Relaxed structures: LaAlO3

Films of LaAlO3 were cut with (001) or (010) faces. Each has the bulk's composition, and bare surfaces. Indices refer to the conventional cell of the ordered crystal (C2/c). The in-plane lattice was held at the bulk's, and all atoms relaxed.

LaAlO3 (C2/c), relaxed in r2SCAN (VASP):
{"group": "C2/c", "cell": {"a": 10.32, "b": 9.909, "c": 5.81, "beta": 104.18}, "sites": [["Al", "8f", 0.2077, 0.41, 0.7605], ["La", "4e", 0, 0.0982, 0.75], ["La", "4e", 0, 0.3241, 0.25], ["O", "8f", 0.1184, 0.1125, 0.1585], ["O", "8f", 0.1231, 0.2657, 0.6357], ["O", "8f", 0.155, 0.4727, 0.0146]]}

LaAlO3 (C2/c), relaxed in PBEsol (VASP):
{"group": "C2/c", "cell": {"a": 10.287, "b": 9.824, "c": 5.804, "beta": 104.17}, "sites": [["Al", "8f", 0.2075, 0.4091, 0.761], ["La", "4e", 0, 0.0973, 0.75], ["La", "4e", 0, 0.3244, 0.25], ["O", "8f", 0.1173, 0.1135, 0.1567], ["O", "8f", 0.1228, 0.2635, 0.6324], ["O", "8f", 0.1533, 0.4712, 0.0159]]}

LaAlO3 (C2/c), relaxed in PBEsol+D3 (SIESTA):
{"group": "C2/c", "cell": {"a": 10.218, "b": 9.808, "c": 5.813, "beta": 104.2}, "sites": [["Al", "8f", 0.208, 0.4089, 0.7601], ["La", "4e", 0, 0.0972, 0.75], ["La", "4e", 0, 0.3249, 0.25], ["O", "8f", 0.1151, 0.1137, 0.1567], ["O", "8f", 0.1261, 0.261, 0.6309], ["O", "8f", 0.1525, 0.4705, 0.0153]]}

The (001) surface of LaAlO3 (C2/c), 11.3 Å film, relaxed in r2SCAN (VASP):
40
Lattice="7.1536 0.0196 0 -0.3088 7.147 0 0 0 24.076" pbc="T T F"
O 4.073 2.659 6.957
O 1.948 0.044 7.238
La 1.942 2.401 7.346
O 6.773 4.079 7.341
La 6.525 6.343 7.521
Al 5.6 2.828 7.802
O 6.834 1.541 8.015
O 4.377 6.465 8.397
Al 2.686 6.839 8.603
O 2.609 1.285 9.507
O 5.048 2.939 9.531
O 2.31 5.452 9.666
O 6.833 6.313 9.921
La -0.062 1.556 10.484
Al 3.908 1.967 10.512
La 4.664 5.23 10.511
Al 0.941 5.359 10.757
O 4.914 0.695 11.216
O 0.145 3.837 11.175
O 3.456 3.131 11.727
O 1.328 6.004 12.349
O 0.179 1.293 12.86
O 4.639 5.298 12.901
Al 3.843 3.776 13.319
Al 1.184 0.022 13.564
La 5.154 0.432 13.592
La 0.119 3.906 13.565
O 5.104 2.842 14.155
O 2.474 3.683 14.41
O -0.264 6.196 14.545
O 2.483 0.703 14.569
Al 2.098 2.296 15.473
O 0.406 2.67 15.679
O 5.412 0.467 16.061
Al 6.337 6.327 16.274
La 5.412 2.811 16.555
O 5.164 5.076 16.735
La 2.842 6.734 16.73
O 3.144 1.944 16.838
O 0.71 6.477 17.119

The (001) surface of LaAlO3 (C2/c), 11.3 Å film, relaxed in PBEsol (VASP):
40
Lattice="7.1121 -0.0002 0 -0.3268 7.1046 0 0 0 24.076" pbc="T T F"
O 4.036 2.646 6.98
O 1.932 0.037 7.223
O 6.802 4.007 7.333
La 1.907 2.384 7.354
La 6.493 6.267 7.54
Al 5.58 2.79 7.808
O 6.805 1.486 8.043
O 4.359 6.402 8.391
Al 2.662 6.79 8.59
O 2.572 1.276 9.498
O 5.042 2.92 9.546
O 2.3 5.397 9.664
O 6.775 6.246 9.916
La -0.068 1.542 10.486
Al 3.881 1.945 10.509
La 4.621 5.188 10.516
Al 0.928 5.31 10.762
O 4.89 0.666 11.215
O 0.127 3.791 11.193
O 3.412 3.119 11.715
O 1.319 5.948 12.361
O 0.167 1.297 12.861
O 4.604 5.276 12.883
Al 3.802 3.756 13.314
Al 1.176 0.018 13.567
La 5.125 0.42 13.59
La 0.11 3.879 13.56
O 5.067 2.821 14.16
O 2.43 3.67 14.412
O 6.8 6.146 14.53
O 2.485 0.686 14.578
Al 2.069 2.277 15.486
O 0.371 2.665 15.685
O 5.364 0.476 16.033
Al 6.263 6.276 16.268
La 5.35 2.8 16.536
O 5.041 5.06 16.743
La 2.824 6.683 16.722
O 3.125 1.925 16.853
O 0.695 6.42 17.096

The (001) surface of LaAlO3 (C2/c), 11.3 Å film, relaxed in PBEsol+D3 (SIESTA):
40
Lattice="7.0819 0.0182 0 -0.307 7.0753 0 0 0 24.076" pbc="T T F"
O 4.017 2.716 6.948
O 1.915 0.088 7.196
La 1.901 2.478 7.428
O 6.801 4.04 7.386
La 6.464 6.309 7.505
Al 5.538 2.83 7.826
O 6.777 1.528 8.061
O 4.355 6.434 8.417
Al 2.634 6.762 8.584
O 2.494 1.256 9.551
O 4.965 2.916 9.565
O 2.289 5.284 9.577
O 6.768 6.271 9.891
La 7.012 1.555 10.485
La 4.633 5.183 10.525
Al 3.819 1.933 10.551
Al 0.948 5.289 10.731
O 4.857 0.647 11.227
O 0.046 3.819 11.179
O 3.317 3.101 11.764
O 1.417 5.942 12.312
O 0.184 1.32 12.849
O 4.688 5.224 12.897
Al 3.786 3.753 13.345
Al 1.222 0.034 13.525
La 5.111 0.43 13.591
La 0.101 3.859 13.551
O 5.048 2.79 14.185
O 2.547 0.711 14.525
O 2.445 3.759 14.499
O -0.231 6.127 14.511
Al 2.101 2.28 15.492
O 0.379 2.609 15.659
O 5.346 0.458 16.015
Al 6.278 6.231 16.25
La 5.352 2.752 16.571
La 2.834 6.564 16.648
O 5.015 5.021 16.69
O 3.126 1.88 16.88
O 0.717 6.327 17.128

The (010) surface of LaAlO3 (C2/c), 9.8 Å film, relaxed in r2SCAN (VASP):
40
Lattice="5.81 -0.0027 0 -2.5248 10.0056 0 0 0 22.5596" pbc="T T F"
O 0.179 1.376 6.539
O 0.201 8.629 6.539
La 4.358 -0.002 7.136
La 3.095 5.001 7.778
Al 0.967 2.066 7.908
Al -0.587 7.939 7.908
O 1.19 3.804 7.95
O -0.81 6.201 7.95
O 2.639 1.471 8.435
O 3.551 8.53 8.435
O -0.239 1.532 9.217
O 0.619 8.472 9.217
Al 3.892 2.062 9.638
O 3.903 3.823 9.643
O 2.287 6.179 9.643
Al 2.298 7.94 9.638
La 0.19 5.002 9.809
La 1.453 -0.001 10.481
O 3.33 1.264 11.075
O 2.861 8.738 11.075
O 1.218 3.736 11.485
O -0.838 6.268 11.485
La 3.095 5.001 12.079
La 4.358 -0.002 12.751
O 0.644 1.178 12.916
Al 0.656 2.938 12.922
Al -0.276 7.066 12.922
O -0.264 8.827 12.916
O 4.786 3.468 13.343
O 1.404 6.533 13.343
O 1.908 3.529 14.124
O -1.528 6.475 14.124
O 3.357 1.197 14.61
O 2.833 8.805 14.61
Al 3.581 2.935 14.652
Al 2.609 7.067 14.652
La 1.453 -0.001 14.782
La 0.19 5.002 15.424
O 4.369 3.625 16.02
O 1.821 6.377 16.02

The (010) surface of LaAlO3 (C2/c), 9.8 Å film, relaxed in PBEsol (VASP):
40
Lattice="5.8045 -0.0003 0 -2.5183 9.9737 0 0 0 22.5596" pbc="T T F"
O 0.155 1.372 6.554
O 0.229 8.601 6.554
La 4.353 0 7.177
La 3.094 4.987 7.808
Al 0.965 2.057 7.919
Al -0.581 7.917 7.919
O 1.198 3.802 7.976
O -0.814 6.172 7.976
O 2.644 1.453 8.44
O 3.545 8.52 8.44
O -0.227 1.51 9.247
O 0.611 8.463 9.247
Al 3.889 2.053 9.653
O 3.911 3.822 9.651
O 2.278 6.151 9.651
Al 2.299 7.92 9.653
La 0.192 4.987 9.818
La 1.451 0 10.477
O 3.308 1.256 11.091
O 2.881 8.717 11.091
O 1.238 3.73 11.469
O -0.854 6.243 11.469
La 3.094 4.987 12.082
La 4.353 0 12.742
O 0.635 1.165 12.909
Al 0.656 2.934 12.907
Al -0.272 7.04 12.907
O -0.251 8.809 12.909
O 4.773 3.477 13.313
O 1.416 6.497 13.313
O 1.902 3.534 14.12
O -1.518 6.44 14.12
O 3.347 1.185 14.584
Al 3.58 2.93 14.641
Al 2.609 7.043 14.641
O 2.842 8.788 14.584
La 1.451 0 14.751
La 0.192 4.987 15.382
O 4.391 3.614 16.005
O 1.798 6.359 16.005

The (010) surface of LaAlO3 (C2/c), 9.8 Å film, relaxed in PBEsol+D3 (SIESTA):
40
Lattice="5.8122 0.0052 0 -2.5122 9.9039 0 0 0 22.5596" pbc="T T F"
O 0.163 1.352 6.553
O 0.231 8.554 6.553
La 4.359 0.004 7.218
La 3.103 4.956 7.773
Al 0.955 2.036 7.94
O 1.192 3.793 7.941
O -0.798 6.113 7.941
Al -0.561 7.871 7.94
O 2.634 1.437 8.485
O 3.573 8.474 8.485
O -0.247 1.504 9.277
O 0.641 8.402 9.277
Al 3.876 2.057 9.694
O 3.9 3.833 9.672
O 2.306 6.078 9.672
Al 2.33 7.855 9.694
La 0.197 4.953 9.8
La 1.453 0.001 10.538
O 3.297 1.298 11.159
O 2.909 8.613 11.159
O 1.259 3.659 11.401
O -0.865 6.248 11.401
La 3.103 4.956 12.021
La 4.359 0.004 12.76
O 0.656 1.124 12.887
Al 0.68 2.9 12.865
Al -0.286 7.006 12.865
O -0.262 8.783 12.887
O 4.803 3.453 13.283
O 1.403 6.459 13.283
O 1.923 3.52 14.074
O -1.529 6.387 14.074
O 3.364 1.164 14.619
Al 3.601 2.921 14.619
Al 2.605 6.99 14.619
O 2.842 8.748 14.619
La 1.453 0.001 14.787
La 0.197 4.953 15.342
O 4.393 3.605 16.006
O 1.813 6.307 16.006
